Relaxed structures: BaRuO3

The amount of F in BaRuO3 was varied, by putting it in place of one O atom in cells of 30, 20 and 10 atoms. In each cell the atoms and the lattice relaxed.

BaRuO3 (P63mc), relaxed in HSE06:
{"group": "P6_3mc", "cell": {"a": 5.764, "c": 5.053}, "sites": [["Ba", "2b", "1/3", "2/3", 0.9926], ["O", "6c", 0.1529, 0.3058, 0.4106], ["Ru", "2a", 0, 0, 0.1631]]}

F substituting for O in BaRuO3 (P63mc), 5.56% F, relaxed in r2SCAN (doubtful: the cells may differ in a second way, such as a distortion that only some of them made, so their differences needn't come from the stated change):
30
Lattice="-6.0013 -0.2504 -5.3755 2.6679 4.7793 -4.7637 2.6086 -5.1691 -5.1776" pbc="T T T"
O -2.08 1.934 -10.77
O -1.815 -3.035 -10.706
Ba -0.549 -0.475 -10.579
O 2.384 -0.238 -10.33
Ru -0.457 -3.694 -9.388
Ru -3.292 1.248 -9.308
Ru 2.46 1.258 -9.02
Ba -3.333 -2.059 -8.372
O -0.385 -2.076 -8.245
O -3.175 2.877 -8.162
O -1.879 0.513 -8.143
O -1.792 -4.393 -8.05
Ba 2.515 -1.981 -7.952
O -4.583 0.455 -7.997
O 3.887 0.534 -7.881
Ba -0.356 3.053 -7.763
O 1.121 0.563 -7.712
Ru -0.308 -3.602 -6.981
Ru -3.174 1.334 -6.888
Ru 2.557 1.393 -6.609
O 1.021 -2.836 -5.697
F -1.722 -2.741 -5.578
O -1.825 2.159 -5.645
O -3.123 -0.076 -5.452
Ba -0.243 -0.177 -5.42
O 2.619 -0.052 -5.213
O 1.343 2.195 -5.224
O -0.194 -1.872 -3.155
O -1.585 0.781 -3.019
Ba 0.016 -0.029 -0.337

F substituting for O in BaRuO3 (P63mc), 5.56% F, relaxed in PBEsol:
30
Lattice="-5.7262 0.0149 -5.1314 2.7998 4.9478 -5.0749 2.7984 -4.9156 -5.0445" pbc="T T T"
O -1.594 2.428 -10.677
O -1.41 -2.484 -10.595
O 2.823 0.147 -10.607
Ba -0.086 -0.011 -10.179
Ru -2.905 1.67 -9.363
Ru -0.086 -3.256 -9.32
Ru 2.784 1.654 -9.306
O -1.577 0.902 -8.115
O 1.436 0.908 -8.06
O 4.093 0.878 -8.096
O -2.883 3.199 -8.102
O -1.413 -3.999 -8.039
O -0.106 -1.721 -8.049
Ba -2.963 -1.608 -7.826
Ba 2.792 -1.634 -7.63
Ba -0.057 3.335 -7.636
Ru -0.036 -3.27 -6.794
Ru -2.889 1.662 -6.822
Ru 2.784 1.653 -6.779
O -2.88 0.129 -5.565
O -1.559 2.433 -5.559
O 1.305 -2.549 -5.52
F -1.519 -2.405 -5.498
O 2.789 0.116 -5.514
O 1.478 2.414 -5.502
Ba -5.688 -0.016 -5.193
Ba -0.023 0.066 -5.129
O -0.051 -1.747 -2.987
O -1.537 0.892 -3.012
O 1.496 0.878 -2.968

F substituting for O in BaRuO3 (P63mc), 8.33% F, relaxed in r2SCAN (doubtful: the cells may differ in a second way, such as a distortion that only some of them made, so their differences needn't come from the stated change):
20
Lattice="5.7472 -0.0083 0.247 -2.8808 4.9731 -0.247 0.4431 -0.2558 10.2083" pbc="T T T"
Ru 2.889 1.642 1.04
Ba 0.052 3.28 2.007
O 4.344 0.802 2.155
O 1.575 0.839 2.318
O 2.927 3.182 2.318
Ru 3.058 1.544 3.444
Ba -2.66 4.846 4.478
O 3.129 0.046 4.755
O 4.391 2.232 4.755
F 1.663 2.35 4.915
Ru 3.187 1.47 6.166
O 4.592 0.659 7.266
O 1.832 0.679 7.399
O 3.194 3.039 7.399
Ba 0.328 3.12 7.424
Ru 3.246 1.436 8.578
O 3.297 -0.091 9.882
O 4.594 2.155 9.882
O 1.982 2.166 9.974
Ba 6.174 -0.255 10.1

F substituting for O in BaRuO3 (P63mc), 8.33% F, relaxed in PBEsol:
20
Lattice="5.6831 0.0085 0.0748 -2.8342 4.926 -0.0748 0.1341 -0.0774 10.1555" pbc="T T T"
Ru 2.828 1.657 0.865
O 4.194 0.869 2.079
O 1.523 0.882 2.159
O 2.847 3.175 2.159
Ba 0.003 3.288 2.329
Ru 2.932 1.597 3.386
O 3.015 0.059 4.636
O 4.305 2.294 4.636
F 1.457 2.448 4.701
Ba -2.716 4.857 4.961
Ru 2.977 1.571 5.945
O 1.611 0.83 7.181
O 4.278 0.82 7.186
O 2.936 3.124 7.181
Ba 0.104 3.23 7.582
Ru 2.943 1.59 8.476
O 2.919 0.047 9.735
O 4.267 2.383 9.735
O 1.628 2.35 9.755
Ba -2.695 4.846 10.016

F substituting for O in BaRuO3 (P63mc), 8.33% F, relaxed in HSE06 (doubtful: the cells may differ in a second way, such as a distortion that only some of them made, so their differences needn't come from the stated change):
20
Lattice="5.8025 -0.0606 0.3353 -2.9538 4.9948 -0.3353 0.6079 -0.351 10.1705" pbc="T T T"
Ru 2.928 1.599 1.077
Ba 0.067 3.251 1.94
O 4.411 0.743 2.176
O 1.636 0.83 2.353
O 2.948 3.102 2.353
Ru 3.126 1.484 3.459
O 3.22 0.003 4.757
O 4.456 2.144 4.757
Ba 6.039 -0.197 4.95
F 1.758 2.274 4.957
Ru 3.293 1.388 6.182
O 4.73 0.558 7.214
O 1.973 0.638 7.439
O 3.283 2.907 7.439
Ba 0.447 3.032 7.402
Ru 3.404 1.324 8.578
O 3.517 -0.186 9.864
O 4.768 1.981 9.864
O 2.148 2.049 10.008
Ba 6.376 -0.392 10.139

F substituting for O in BaRuO3 (P63mc), 16.7% F, relaxed in r2SCAN:
10
Lattice="0.1226 -0.0708 5.0478 5.7764 -0.0295 0.1329 2.8626 4.9582 0" pbc="T T T"
Ru 2.93 1.614 0.912
O 4.296 0.825 2.103
O 1.56 0.887 2.184
O 2.874 3.164 2.184
Ba 5.78 3.274 2.398
Ru 2.999 1.574 3.409
O 3.09 0.017 4.659
O 4.393 2.273 4.659
F 7.27 2.414 4.872
Ba 3.013 4.872 4.872

F substituting for O in BaRuO3 (P63mc), 16.7% F, relaxed in PBEsol:
10
Lattice="0.1019 -0.0588 5.0688 5.7015 -0.0181 0.1117 2.835 4.9104 0" pbc="T T T"
Ru 2.891 1.604 0.882
O 4.23 0.832 2.089
O 1.528 0.882 2.151
O 2.835 3.146 2.151
Ba 5.696 3.259 2.479
Ru 2.947 1.572 3.393
O 3.032 0.029 4.649
O 4.325 2.27 4.649
F 7.161 2.413 4.83
Ba 2.986 4.823 5.019

F substituting for O in BaRuO3 (P63mc), 16.7% F, relaxed in HSE06:
10
Lattice="0.0787 -0.0454 5.0452 5.7945 -0.022 0.0821 2.8782 4.9851 0" pbc="T T T"
Ru 2.936 1.629 0.876
O 4.286 0.849 2.073
O 1.571 0.901 2.12
O 2.884 3.174 2.12
Ba 5.774 3.313 2.466
Ru 2.98 1.603 3.351
O 3.055 0.079 4.619
O 4.337 2.3 4.619
F 7.282 2.443 4.753
Ba 2.97 4.932 5.018
